Magnetic moments of PbVAlO4 (Cmce)

The starting structure is that of PbBiBO4 (Cmce), with Bi replaced by V, and B replaced by Al.

Method
VASP relaxed the atoms and the lattice in PBE+U, with PBE PAW potentials (O, Al, V_pv, Pb_d), a 520 eV cutoff, Gaussian smearing of 0.05 eV, U = 3.25 eV on V d and 3×3×4 k-points along the computed cell's own vectors. r2SCAN was run once at that geometry, with no U, from the same starting spins. The spins are collinear and spin–orbit coupling is left out, so no moment has an orbital part. An atom's moment is the part within a sphere round it, so the atoms' moments needn't add up to the cell's. In a test, such moments on V to Ni lay typically 0.2 to 0.4 μB from measured ordered moments. In a test, a search of spin orders like the one below ended with antiparallel spins for three in four known antiferromagnets, and with parallel ones for seven in eight ferromagnets.

Computing times, on virtual CPUs of a shared Intel Xeon server
Method | k-points | Work | Runs | Total CPU time
PBE+U (VASP) | 3×3×4 | 1 cell of 28 atoms, relaxed | 6 | 3.2 h
r2SCAN (VASP) | 3×3×4 | 1 cell of 28 atoms, fixed geometry | 1 | 68 min
A total includes any relaxation, mostly from another method's geometry, and further runs for band edges, spin states, other properties or references, whose cells and meshes can differ.

The atoms moved far, or the cell changed much in shape, as it relaxed. So its bonds may not be those of the starting structure. The PBE+U formation energy is against the pure elements, each relaxed by the same method but with no U on V. It includes the fitted corrections of Wang et al. (2021) that the Materials Project uses: −0.687 eV for each O and −1.700 eV for each V. In a test on known compounds, such values lay typically 0.05 eV per atom from measured enthalpies, and over 0.18 in one case of ten. It doesn't show whether the crystal is stable against other compounds.

Structure
The crystal is orthorhombic (Cmce). Its 28-atom cell in JSON:
{"lattice_angstrom": [[6.0467, -5.3768, 0.0], [6.0467, 5.3768, 0.0], [0.0, 0.0, 5.569]], "species": ["O", "O", "O", "O", "O", "O", "O", "O", "O", "O", "O", "O", "O", "O", "O", "O", "Al", "Al", "Al", "Al", "V", "V", "V", "V", "Pb", "Pb", "Pb", "Pb"], "fractional": [[0.8576, 0.4591, 0.447], [0.4591, 0.8576, 0.553], [0.9591, 0.3576, 0.947], [0.3576, 0.9591, 0.053], [0.1424, 0.5409, 0.553], [0.5409, 0.1424, 0.447], [0.0409, 0.6424, 0.053], [0.6424, 0.0409, 0.947], [0.5354, 0.4646, 0.7173], [0.4646, 0.5354, 0.2827], [0.9646, 0.0354, 0.2173], [0.0354, 0.9646, 0.7827], [0.2034, 0.2966, 0.25], [0.2966, 0.2034, 0.75], [0.7966, 0.7034, 0.75], [0.7034, 0.7966, 0.25], [0.0352, 0.4648, 0.25], [0.4648, 0.0352, 0.75], [0.9648, 0.5352, 0.75], [0.5352, 0.9648, 0.25], [0.6382, 0.6382, 0.5], [0.1382, 0.1382, 0.0], [0.3618, 0.3618, 0.5], [0.8618, 0.8618, 0.0], [0.8385, 0.1615, 0.5563], [0.1615, 0.8385, 0.4437], [0.6615, 0.3385, 0.0563], [0.3385, 0.6615, 0.9437]]}

Spin moments in μB, in the same order of atoms:
PBE+U: 0.00 0.00 0.00 0.00 0.00 0.00 0.00 0.00 0.00 0.00 0.00 0.00 0.00 0.00 0.00 0.00 0.00 0.00 0.00 0.00 1.89 1.89 −1.89 −1.89 0.00 0.00 0.00 0.00
r2SCAN: −0.01 −0.01 −0.01 −0.01 0.01 0.01 0.01 0.01 0.00 0.00 0.00 0.00 0.00 0.00 0.00 0.00 0.00 0.00 0.00 0.00 −1.84 −1.84 1.84 1.84 0.00 0.00 0.00 0.00

Results
Property | Method and value
Net spin moment of the 28-atom cell | PBE+U gives 0.00 μB, r2SCAN gives 0.01 μB
Formation energy | PBE+U gives −2.475 eV/atom
Volume | PBE+U gives 12.93 Å³ per atom

In PBE+U the state given has antiparallel spins that cancel, and a gap at the computed k-points. Its spins started with sizes of 3 μB on V. The crystal was first relaxed from a start with parallel spins, and two other patterns of signs were then tried at that geometry. The lower lay 2 meV per atom of V below the first state, so it was relaxed in its turn and is the one given. The first had parallel spins, with a net moment of 8.00 μB for this cell. So small a difference leaves the true order open. The relaxation kept the symmetry of the atoms and their starting spins. Any distortions of under 0.02 Å were then averaged out.